Relaxed structures: TiV2Ru

One point defect at a time was put into TiV2Ru: Ti vacancy; V-on-Ti antisite; V-on-Ru antisite. The perfect cell has 32 atoms. Its lattice was held, and the atoms relaxed.

A neutral Ti vacancy in TiV2Ru (F-43m), 32-atom cell, relaxed in r2SCAN:
{"group": "F-43m", "cell": {"a": 12.092}, "sites": [["Ru", "16e", 0.1251, 0.1251, 0.8749], ["Ru", "16e", 0.1273, 0.1273, 0.3727], ["Ti", "4b", 0, 0, 0.5], ["Ti", "24g", 0.0012, 0.25, 0.25], ["V", "4c", 0.25, 0.25, 0.25], ["V", "4d", 0.25, 0.25, 0.75], ["V", "16e", 0.1146, 0.1146, 0.1146], ["V", "16e", 0.1249, 0.1249, 0.6249], ["V", "24f", 0, 0, 0.2498]]}

A neutral Ti vacancy in TiV2Ru (F-43m), 32-atom cell, relaxed in PBEsol:
{"group": "F-43m", "cell": {"a": 12.005}, "sites": [["Ru", "16e", 0.1251, 0.1251, 0.8749], ["Ru", "16e", 0.1272, 0.1272, 0.3728], ["Ti", "4b", 0, 0, 0.5], ["Ti", "24g", 0.0009, 0.25, 0.25], ["V", "4c", 0.25, 0.25, 0.25], ["V", "4d", 0.25, 0.25, 0.75], ["V", "16e", 0.1144, 0.1144, 0.1144], ["V", "16e", 0.125, 0.125, 0.625], ["V", "24f", 0, 0, 0.2501]]}

A neutral V-on-Ti antisite in TiV2Ru (F-43m), 32-atom cell, relaxed in r2SCAN:
{"group": "F-43m", "cell": {"a": 12.092}, "sites": [["Ru", "16e", 0.1241, 0.1241, 0.8759], ["Ru", "16e", 0.1254, 0.1254, 0.3746], ["Ti", "4b", 0, 0, 0.5], ["Ti", "24g", 0.0002, 0.25, 0.75], ["V", "4a", 0, 0, 0], ["V", "4c", 0.25, 0.25, 0.25], ["V", "4d", 0.25, 0.25, 0.75], ["V", "16e", 0.1228, 0.1228, 0.1228], ["V", "16e", 0.1253, 0.1253, 0.6253], ["V", "24f", 0, 0, 0.2495]]}

A neutral V-on-Ti antisite in TiV2Ru (F-43m), 32-atom cell, relaxed in PBEsol:
{"group": "F-43m", "cell": {"a": 12.005}, "sites": [["Ru", "16e", 0.1242, 0.1242, 0.8758], ["Ru", "16e", 0.1254, 0.1254, 0.3746], ["Ti", "4b", 0, 0, 0.5], ["Ti", "24g", 0.0002, 0.25, 0.75], ["V", "4a", 0, 0, 0], ["V", "4c", 0.25, 0.25, 0.25], ["V", "4d", 0.25, 0.25, 0.75], ["V", "16e", 0.123, 0.123, 0.123], ["V", "16e", 0.1253, 0.1253, 0.6253], ["V", "24f", 0, 0, 0.2494]]}

A neutral V-on-Ru antisite in TiV2Ru (F-43m), 32-atom cell, relaxed in r2SCAN:
{"group": "F-43m", "cell": {"a": 12.092}, "sites": [["Ru", "4b", 0, 0, 0.5], ["Ru", "24g", 0.0002, 0.25, 0.75], ["Ti", "16e", 0.1243, 0.1243, 0.6243], ["Ti", "16e", 0.1266, 0.1266, 0.1266], ["V", "4a", 0, 0, 0], ["V", "4c", 0.25, 0.25, 0.25], ["V", "4d", 0.25, 0.25, 0.75], ["V", "16e", 0.125, 0.125, 0.375], ["V", "16e", 0.1256, 0.1256, 0.8744], ["V", "24f", 0, 0, 0.2455]]}

A neutral V-on-Ru antisite in TiV2Ru (F-43m), 32-atom cell, relaxed in PBEsol:
{"group": "F-43m", "cell": {"a": 12.005}, "sites": [["Ru", "4b", 0, 0, 0.5], ["Ru", "24g", 0.0001, 0.25, 0.75], ["Ti", "16e", 0.1244, 0.1244, 0.6244], ["Ti", "16e", 0.1262, 0.1262, 0.1262], ["V", "4a", 0, 0, 0], ["V", "4c", 0.25, 0.25, 0.25], ["V", "4d", 0.25, 0.25, 0.75], ["V", "16e", 0.125, 0.125, 0.375], ["V", "16e", 0.1254, 0.1254, 0.8746], ["V", "24f", 0, 0, 0.2465]]}
